Relaxed structures: Zr3Ti3Ge2Si

In Zr3Ti3Ge2Si, one Ge atom in 12 was replaced by As, Sb or Bi. All runs used one cell of 54 atoms, in which the atoms and the lattice relaxed.

Zr3Ti3Ge2Si (P31m), relaxed in r2SCAN:
{"group": "P31m", "cell": {"a": 7.047, "c": 3.755}, "sites": [["Ge", "2b", "1/3", "2/3", 0.5001], ["Si", "1a", 0, 0, 0.9998], ["Ti", "3c", 0, 0.2421, 0.4999], ["Zr", "3c", 0, 0.5964, 0.0001]]}

Zr3Ti3Ge2Si (P31m), relaxed in PBEsol:
{"group": "P31m", "cell": {"a": 7.004, "c": 3.704}, "sites": [["Ge", "2b", "1/3", "2/3", 0.4999], ["Si", "1a", 0, 0, 0.0002], ["Ti", "3c", 0, 0.7557, 0.5001], ["Zr", "3c", 0, 0.4038, 0.9998]]}

Zr3Ti3Ge2Si (P31m), relaxed in HSE03:
{"group": "P31m", "cell": {"a": 7.018, "c": 3.759}, "sites": [["Ge", "2b", "1/3", "2/3", 0.4998], ["Si", "1a", 0, 0, 0.0002], ["Ti", "3c", 0, 0.7601, 0.5002], ["Zr", "3c", 0, 0.4039, 0.9999]]}

Zr3Ti3Ge2Si (P31m), relaxed in HSE06:
{"group": "P31m", "cell": {"a": 7.007, "c": 3.763}, "sites": [["Ge", "2b", "1/3", "2/3", 0.5002], ["Si", "1a", 0, 0, 0.9998], ["Ti", "3c", 0, 0.2391, 0.4998], ["Zr", "3c", 0, 0.596, 0.0001]]}

As substituting for Ge in Zr3Ti3Ge2Si (P31m), 1 in 12, relaxed in r2SCAN:
{"group": "R3", "cell": {"a": 12.187, "c": 22.568}, "sites": [["As", "3a", 0, 0, 0.5833], ["Ge", "3a", 0, 0, 0.0834], ["Ge", "3a", 0, 0, 0.2499], ["Ge", "3a", 0, 0, 0.4164], ["Ge", "3a", 0, 0, 0.7503], ["Ge", "3a", 0, 0, 0.9168], ["Ge", "9b", 0.0002, 0.3334, 0.4167], ["Ge", "9b", 0.0002, 0.3335, 0.25], ["Si", "9b", 0, 0.6665, 0.1666], ["Si", "9b", 0.0002, 0.6668, 0.6666], ["Ti", "9b", 0.161, 0.7473, 0.25], ["Ti", "9b", 0.1611, 0.7472, 0.9166], ["Ti", "9b", 0.1612, 0.7472, 0.0833], ["Ti", "9b", 0.1612, 0.7473, 0.7501], ["Ti", "9b", 0.1613, 0.7472, 0.4166], ["Ti", "9b", 0.1614, 0.7475, 0.5833], ["Zr", "9b", 0.0639, 0.1982, 0.6667], ["Zr", "9b", 0.0639, 0.1982, 0.4999], ["Zr", "9b", 0.0639, 0.1988, 0.0001], ["Zr", "9b", 0.0639, 0.1988, 0.8334], ["Zr", "9b", 0.0642, 0.1989, 0.1667], ["Zr", "9b", 0.0642, 0.1989, 0.3333]]}

As substituting for Ge in Zr3Ti3Ge2Si (P31m), 1 in 12, relaxed in PBEsol:
{"group": "R3", "cell": {"a": 12.113, "c": 22.255}, "sites": [["As", "3a", 0, 0, 0.25], ["Ge", "3a", 0, 0, 0.083], ["Ge", "3a", 0, 0, 0.417], ["Ge", "3a", 0, 0, 0.5834], ["Ge", "3a", 0, 0, 0.75], ["Ge", "3a", 0, 0, 0.9166], ["Ge", "9b", 0.0001, 0.3334, 0.9167], ["Ge", "9b", 0.0002, 0.3334, 0.0833], ["Si", "9b", 0, 0.6665, 0.8333], ["Si", "9b", 0.0002, 0.6669, 0.3333], ["Ti", "9b", 0.1625, 0.7479, 0.5833], ["Ti", "9b", 0.1627, 0.7481, 0.9167], ["Ti", "9b", 0.1627, 0.748, 0.7499], ["Ti", "9b", 0.1627, 0.7481, 0.4167], ["Ti", "9b", 0.1627, 0.748, 0.0833], ["Ti", "9b", 0.1628, 0.7483, 0.25], ["Zr", "9b", 0.0636, 0.1978, 0.3333], ["Zr", "9b", 0.0636, 0.1978, 0.1667], ["Zr", "9b", 0.0639, 0.1988, 0.6667], ["Zr", "9b", 0.0639, 0.1987, 0.5001], ["Zr", "9b", 0.0641, 0.1988, 0.8334], ["Zr", "9b", 0.0642, 0.1988, 0]]}

As substituting for Ge in Zr3Ti3Ge2Si (P31m), 1 in 12, relaxed in HSE06:
{"group": "R3", "cell": {"a": 12.116, "c": 22.617}, "sites": [["As", "3a", 0, 0, 0.25], ["Ge", "3a", 0, 0, 0.0831], ["Ge", "3a", 0, 0, 0.4169], ["Ge", "3a", 0, 0, 0.5835], ["Ge", "3a", 0, 0, 0.7501], ["Ge", "3a", 0, 0, 0.9166], ["Ge", "9b", 0, 0.3331, 0.25], ["Ge", "9b", 0.0003, 0.3335, 0.0833], ["Si", "9b", 0, 0.6668, 0.3333], ["Si", "9b", 0.0001, 0.6669, 0.1666], ["Ti", "9b", 0.1592, 0.7462, 0.5833], ["Ti", "9b", 0.1592, 0.7463, 0.9166], ["Ti", "9b", 0.1593, 0.7462, 0.7499], ["Ti", "9b", 0.1593, 0.7463, 0.4167], ["Ti", "9b", 0.1594, 0.7463, 0.0834], ["Ti", "9b", 0.1595, 0.7466, 0.25], ["Zr", "9b", 0.0637, 0.198, 0.3334], ["Zr", "9b", 0.0637, 0.198, 0.1666], ["Zr", "9b", 0.0638, 0.1987, 0.5], ["Zr", "9b", 0.0638, 0.1988, 0.6667], ["Zr", "9b", 0.064, 0.1988, 0.8333], ["Zr", "9b", 0.0641, 0.1988, 0.9999]]}

Sb substituting for Ge in Zr3Ti3Ge2Si (P31m), 1 in 12, relaxed in r2SCAN:
{"group": "R3", "cell": {"a": 12.224, "c": 22.634}, "sites": [["Ge", "3a", 0, 0, 0.0837], ["Ge", "3a", 0, 0, 0.4164], ["Ge", "3a", 0, 0, 0.5832], ["Ge", "3a", 0, 0, 0.75], ["Ge", "3a", 0, 0, 0.9169], ["Ge", "9b", 0.0001, 0.3331, 0.5834], ["Ge", "9b", 0.0002, 0.3326, 0.75], ["Sb", "3a", 0, 0, 0.25], ["Si", "9b", 0.0002, 0.6655, 0.1664], ["Si", "9b", 0.0005, 0.6652, 0.3336], ["Ti", "9b", 0.1573, 0.7498, 0.9168], ["Ti", "9b", 0.1608, 0.747, 0.0829], ["Ti", "9b", 0.1609, 0.7466, 0.2499], ["Ti", "9b", 0.1611, 0.7476, 0.7503], ["Ti", "9b", 0.1615, 0.7476, 0.5833], ["Ti", "9b", 0.1616, 0.7469, 0.4167], ["Zr", "9b", 0.0637, 0.1983, 0.6666], ["Zr", "9b", 0.0639, 0.1986, 0.4998], ["Zr", "9b", 0.064, 0.1981, 0.8334], ["Zr", "9b", 0.064, 0.1983, 0.0002], ["Zr", "9b", 0.0661, 0.2033, 0.1651], ["Zr", "9b", 0.0662, 0.2033, 0.3349]]}

Sb substituting for Ge in Zr3Ti3Ge2Si (P31m), 1 in 12, relaxed in PBEsol:
{"group": "R3", "cell": {"a": 12.15, "c": 22.317}, "sites": [["Ge", "3a", 0, 0, 0.0833], ["Ge", "3a", 0, 0, 0.2502], ["Ge", "3a", 0, 0, 0.4171], ["Ge", "3a", 0, 0, 0.7497], ["Ge", "3a", 0, 0, 0.9165], ["Ge", "9b", 0.0002, 0.3331, 0.9167], ["Ge", "9b", 0.0002, 0.3326, 0.0833], ["Sb", "3a", 0, 0, 0.5833], ["Si", "9b", 0.0003, 0.6655, 0.4997], ["Si", "9b", 0.0005, 0.6653, 0.6669], ["Ti", "9b", 0.1588, 0.7507, 0.2501], ["Ti", "9b", 0.1623, 0.7474, 0.5832], ["Ti", "9b", 0.1624, 0.7478, 0.4162], ["Ti", "9b", 0.1626, 0.7484, 0.0837], ["Ti", "9b", 0.1629, 0.7482, 0.9166], ["Ti", "9b", 0.1632, 0.7477, 0.75], ["Zr", "9b", 0.0636, 0.1983, 0.9999], ["Zr", "9b", 0.0637, 0.1985, 0.8331], ["Zr", "9b", 0.0638, 0.1983, 0.3336], ["Zr", "9b", 0.0638, 0.1981, 0.1668], ["Zr", "9b", 0.066, 0.2032, 0.4985], ["Zr", "9b", 0.0661, 0.2032, 0.6682]]}

Sb substituting for Ge in Zr3Ti3Ge2Si (P31m), 1 in 12, relaxed in HSE06:
{"group": "R3", "cell": {"a": 12.148, "c": 22.697}, "sites": [["Ge", "3a", 0, 0, 0.0833], ["Ge", "3a", 0, 0, 0.2502], ["Ge", "3a", 0, 0, 0.4171], ["Ge", "3a", 0, 0, 0.7497], ["Ge", "3a", 0, 0, 0.9165], ["Ge", "9b", 0, 0.3331, 0.9167], ["Ge", "9b", 0.0002, 0.3327, 0.0833], ["Sb", "3a", 0, 0, 0.5833], ["Si", "9b", 0.0002, 0.6656, 0.4998], ["Si", "9b", 0.0005, 0.6651, 0.6669], ["Ti", "9b", 0.1554, 0.7485, 0.2501], ["Ti", "9b", 0.1586, 0.7459, 0.4163], ["Ti", "9b", 0.1589, 0.7457, 0.5833], ["Ti", "9b", 0.1591, 0.7466, 0.0836], ["Ti", "9b", 0.1594, 0.7459, 0.7501], ["Ti", "9b", 0.1595, 0.7467, 0.9166], ["Zr", "9b", 0.0634, 0.1983, 0.9999], ["Zr", "9b", 0.0637, 0.1985, 0.8331], ["Zr", "9b", 0.0639, 0.1981, 0.1667], ["Zr", "9b", 0.0639, 0.1983, 0.3335], ["Zr", "9b", 0.0659, 0.2031, 0.4985], ["Zr", "9b", 0.0661, 0.2031, 0.6681]]}

Bi substituting for Ge in Zr3Ti3Ge2Si (P31m), 1 in 12, relaxed in r2SCAN:
{"group": "R3", "cell": {"a": 12.233, "c": 22.678}, "sites": [["Bi", "3a", 0, 0, 0.5833], ["Ge", "3a", 0, 0, 0.0833], ["Ge", "3a", 0, 0, 0.2503], ["Ge", "3a", 0, 0, 0.4172], ["Ge", "3a", 0, 0, 0.7495], ["Ge", "3a", 0, 0, 0.9164], ["Ge", "9b", 0.0004, 0.3336, 0.5834], ["Ge", "9b", 0.0004, 0.3324, 0.0833], ["Si", "9b", 0.0004, 0.6651, 0.4996], ["Si", "9b", 0.0006, 0.6648, 0.667], ["Ti", "9b", 0.1553, 0.7503, 0.2501], ["Ti", "9b", 0.1605, 0.7467, 0.4161], ["Ti", "9b", 0.1606, 0.7462, 0.5833], ["Ti", "9b", 0.1609, 0.7476, 0.0838], ["Ti", "9b", 0.1615, 0.7477, 0.9166], ["Ti", "9b", 0.1616, 0.7466, 0.7501], ["Zr", "9b", 0.0635, 0.1982, 0.9999], ["Zr", "9b", 0.0637, 0.1985, 0.8331], ["Zr", "9b", 0.064, 0.1979, 0.1668], ["Zr", "9b", 0.064, 0.1982, 0.3336], ["Zr", "9b", 0.0671, 0.2054, 0.4978], ["Zr", "9b", 0.0672, 0.2054, 0.6689]]}

Bi substituting for Ge in Zr3Ti3Ge2Si (P31m), 1 in 12, relaxed in PBEsol:
{"group": "R3", "cell": {"a": 12.162, "c": 22.351}, "sites": [["Bi", "3a", 0, 0, 0.5833], ["Ge", "3a", 0, 0, 0.0833], ["Ge", "3a", 0, 0, 0.2504], ["Ge", "3a", 0, 0, 0.4173], ["Ge", "3a", 0, 0, 0.7495], ["Ge", "3a", 0, 0, 0.9164], ["Ge", "9b", 0.0004, 0.3323, 0.0834], ["Ge", "9b", 0.0004, 0.3337, 0.5833], ["Si", "9b", 0.0005, 0.6647, 0.4995], ["Si", "9b", 0.0006, 0.6647, 0.6671], ["Ti", "9b", 0.1567, 0.7514, 0.25], ["Ti", "9b", 0.1621, 0.7469, 0.5832], ["Ti", "9b", 0.1622, 0.7476, 0.416], ["Ti", "9b", 0.1625, 0.7484, 0.0839], ["Ti", "9b", 0.1631, 0.7484, 0.9167], ["Ti", "9b", 0.1634, 0.7475, 0.75], ["Zr", "9b", 0.0634, 0.1981, 0.9999], ["Zr", "9b", 0.0634, 0.1983, 0.8331], ["Zr", "9b", 0.0638, 0.1979, 0.1668], ["Zr", "9b", 0.0638, 0.1982, 0.3338], ["Zr", "9b", 0.0672, 0.2054, 0.6688], ["Zr", "9b", 0.0674, 0.2055, 0.4978]]}

Bi substituting for Ge in Zr3Ti3Ge2Si (P31m), 1 in 12, relaxed in HSE03:
{"group": "R3", "cell": {"a": 12.176, "c": 22.723}, "sites": [["Bi", "3a", 0, 0, 0.5833], ["Ge", "3a", 0, 0, 0.0833], ["Ge", "3a", 0, 0, 0.2503], ["Ge", "3a", 0, 0, 0.4173], ["Ge", "3a", 0, 0, 0.7495], ["Ge", "3a", 0, 0, 0.9164], ["Ge", "9b", 0.0003, 0.3335, 0.5834], ["Ge", "9b", 0.0004, 0.3324, 0.0833], ["Si", "9b", 0.0004, 0.6651, 0.4997], ["Si", "9b", 0.0005, 0.6648, 0.667], ["Ti", "9b", 0.1539, 0.7494, 0.2501], ["Ti", "9b", 0.159, 0.7459, 0.4162], ["Ti", "9b", 0.1591, 0.7455, 0.5833], ["Ti", "9b", 0.1593, 0.7468, 0.0838], ["Ti", "9b", 0.16, 0.747, 0.9166], ["Ti", "9b", 0.16, 0.7459, 0.7501], ["Zr", "9b", 0.0634, 0.1982, 0.9999], ["Zr", "9b", 0.0635, 0.1984, 0.8331], ["Zr", "9b", 0.0639, 0.1979, 0.1668], ["Zr", "9b", 0.064, 0.1981, 0.3336], ["Zr", "9b", 0.067, 0.2052, 0.4978], ["Zr", "9b", 0.067, 0.2052, 0.6687]]}

Bi substituting for Ge in Zr3Ti3Ge2Si (P31m), 1 in 12, relaxed in HSE06:
{"group": "R3", "cell": {"a": 12.147, "c": 22.804}, "sites": [["Bi", "3a", 0, 0, 0.5833], ["Ge", "3a", 0, 0, 0.0833], ["Ge", "3a", 0, 0, 0.2503], ["Ge", "3a", 0, 0, 0.4173], ["Ge", "3a", 0, 0, 0.7494], ["Ge", "3a", 0, 0, 0.9164], ["Ge", "9b", 0.0003, 0.3335, 0.5833], ["Ge", "9b", 0.0004, 0.3325, 0.0833], ["Si", "9b", 0.0004, 0.6651, 0.4997], ["Si", "9b", 0.0005, 0.6648, 0.667], ["Ti", "9b", 0.153, 0.7487, 0.2501], ["Ti", "9b", 0.1579, 0.7454, 0.4162], ["Ti", "9b", 0.1582, 0.745, 0.5833], ["Ti", "9b", 0.1582, 0.7463, 0.0838], ["Ti", "9b", 0.1589, 0.7454, 0.7501], ["Ti", "9b", 0.1591, 0.7466, 0.9166], ["Zr", "9b", 0.0633, 0.1981, 0.9999], ["Zr", "9b", 0.0634, 0.1984, 0.8331], ["Zr", "9b", 0.0639, 0.1978, 0.1667], ["Zr", "9b", 0.064, 0.1981, 0.3336], ["Zr", "9b", 0.0669, 0.2052, 0.4978], ["Zr", "9b", 0.067, 0.2052, 0.6687]]}
